Relaxed structures: CeCo12B6

One point defect at a time was put into CeCo12B6: Co vacancy (4-fold site); B-on-Co antisite (3-fold site). The perfect cell has 38 atoms. Its lattice was held, and the atoms relaxed.

CeCo12B6 (R-3m), spin-polarized, relaxed in PBEsol:
{"group": "R-3m", "cell": {"a": 9.311, "c": 7.295}, "sites": [["B", "18h", 0.0383, 0.5191, 0.287], ["Ce", "3a", 0, 0, 0], ["Co", "18g", 0, 0.3668, 0.5], ["Co", "18h", 0.0896, 0.1793, 0.3649]]}

A neutral Co vacancy (4-fold site) in CeCo12B6 (R-3m), 38-atom cell, spin-polarized, relaxed in PBEsol:
{"group": "C2", "cell": {"a": 11.113, "b": 9.311, "c": 7.249, "beta": 103.21}, "sites": [["B", "4c", 0.0868, 0.2493, 0.8551], ["B", "4c", 0.087, 0.7525, 0.3577], ["B", "4c", 0.1297, 0.0256, 0.5845], ["B", "4c", 0.1337, 0.5299, 0.0874], ["B", "4c", 0.1337, 0.4711, 0.5876], ["B", "4c", 0.1338, 0.972, 0.0886], ["Ce", "4c", 0.2478, 0.7523, 0.7485], ["Co", "2a", 0, 0.1164, 0], ["Co", "2a", 0, 0.3838, 0], ["Co", "2b", 0, 0.6188, 0.5], ["Co", "4c", 0.0221, 0.8843, 0.8395], ["Co", "4c", 0.0223, 0.6167, 0.8408], ["Co", "4c", 0.0226, 0.3843, 0.3431], ["Co", "4c", 0.0227, 0.1125, 0.3458], ["Co", "4c", 0.1563, 0.2491, 0.6114], ["Co", "4c", 0.1571, 0.7507, 0.1129], ["Co", "4c", 0.1826, 0.0647, 0.8638], ["Co", "4c", 0.1827, 0.9325, 0.3701], ["Co", "4c", 0.1833, 0.4336, 0.8673], ["Co", "4c", 0.184, 0.5678, 0.3693]]}

A neutral B-on-Co antisite (3-fold site) in CeCo12B6 (R-3m), 38-atom cell, spin-polarized, relaxed in PBEsol:
38
Lattice="0 -5.3758 -4.8634 4.6556 -2.6879 4.8634 -4.6556 -2.6879 4.8634" pbc="T T T"
Co -1.217 -6.08 -2.175
Co 0.001 -3.97 -2.175
B 1.021 -5.966 -1.84
B -2.07 -6.59 -0.334
B 0.017 -2.976 -0.334
Co -0.018 -6.828 -0.195
B 1.998 -6.529 -0.244
Co -1.268 -4.643 -0.217
Co 1.248 -4.634 -0.195
Co -1.804 -7.901 1.22
Co 1.714 -7.808 1.236
Co -2.968 -5.694 1.201
Co 2.963 -5.644 1.236
Co -1.209 -2.646 1.201
Co 1.285 -2.551 1.22
B -2.547 -3.905 2.036
B -0.026 -8.388 2.074
B 2.596 -3.847 2.074
Ce -0.004 -5.373 2.428
B -2.666 -6.96 2.749
B 0.039 -2.275 2.749
B 2.577 -6.864 2.801
Co -1.31 -8.14 3.634
Co 1.217 -8.094 3.634
Co -2.934 -5.133 3.605
Co 2.962 -5.071 3.634
Co -1.677 -2.957 3.605
Co 1.739 -2.859 3.634
Co -1.232 -6.13 5.062
Co 1.27 -6.109 5.071
B -1.963 -4.243 5.086
Co 0.037 -3.932 5.062
B -0.007 -7.773 5.164
B 2.073 -4.171 5.164
Co 0.03 -6.84 7.047
Co -1.139 -4.718 7.021
Co 1.283 -4.67 7.047
Ce -0.009 -5.371 9.71
